Relaxed structures: Nb2AlN3

In Nb2AlN3, one N atom in 18 (next to 3 Al and 3 Nb) was replaced by O or S. All runs used one cell of 36 atoms, in which the atoms and the lattice relaxed.

O substituting for N (next to 3 Al and 3 Nb) in Nb2AlN3 (C2/m), 1 in 18, relaxed in PBEsol:
36
Lattice="5.2223 -4.3755 0.0441 5.2223 4.3755 0.0441 -3.7323 0 7.6854" pbc="T T T"
Nb 5.248 -2.871 0.058
Nb 5.248 2.871 0.058
N 6.795 -1.461 0.683
N 1.573 0 0.654
N 6.795 1.461 0.683
Al 2.817 -1.454 1.255
Al 7.989 0 1.348
Al 2.817 1.454 1.255
N 4.06 -2.938 1.833
N 4.06 2.938 1.833
N 4.084 0 1.859
Nb 5.62 -1.488 2.601
Nb 0.408 0 2.557
Nb 5.62 1.488 2.601
N 1.955 -1.461 3.089
N 1.955 1.461 3.089
N 7.145 0 3.151
Nb 3.386 -2.927 3.881
Nb 3.359 0 3.882
Nb 3.386 2.927 3.881
N 4.774 -1.451 4.706
N -0.433 0 4.656
N 4.774 1.451 4.706
Nb 1.092 -1.463 5.176
Nb 6.338 0 5.169
Nb 1.092 1.463 5.176
N 2.646 -2.927 5.905
N 2.655 0 5.918
N 2.646 2.927 5.905
Al 3.866 -1.49 6.501
Al -1.317 0 6.486
Al 3.866 1.49 6.501
N -0.084 -1.479 7.082
O 5.053 0 7.137
N -0.084 1.479 7.082
Nb 1.485 0 7.722

S substituting for N (next to 3 Al and 3 Nb) in Nb2AlN3 (C2/m), 1 in 18, relaxed in PBEsol:
36
Lattice="5.235 -4.4445 0.0097 5.235 4.4445 0.0097 -3.7927 0 7.819" pbc="T T T"
Nb 5.263 0 0.04
Nb 5.311 -2.803 0.16
Nb 5.311 2.803 0.16
N 6.885 -1.474 0.644
N 6.885 1.474 0.644
N 1.581 0 0.663
Al 2.864 -1.467 1.266
Al 2.864 1.467 1.266
Al 8.002 0 1.4
N 4.072 -2.979 1.91
N 4.107 0 1.923
N 4.072 2.979 1.91
Nb 5.658 -1.552 2.53
Nb 5.658 1.552 2.53
Nb 0.433 0 2.6
N 7.117 0 3.043
N 1.974 -1.483 3.092
N 1.974 1.483 3.092
Nb 3.263 -3.02 3.951
Nb 3.244 0 3.97
Nb 3.263 3.02 3.951
N 4.715 -1.493 4.667
N -0.513 0 4.73
N 4.715 1.493 4.667
Nb 6.375 0 5.043
Nb 1.024 -1.474 5.177
Nb 1.024 1.474 5.177
N 2.532 -3.004 6.009
N 2.565 0 5.999
N 2.532 3.004 6.009
Al 3.751 -1.633 6.509
Al 3.751 1.633 6.509
Al -1.38 0 6.623
S 5.195 0 7.135
N -0.103 -1.471 7.179
N -0.103 1.471 7.179
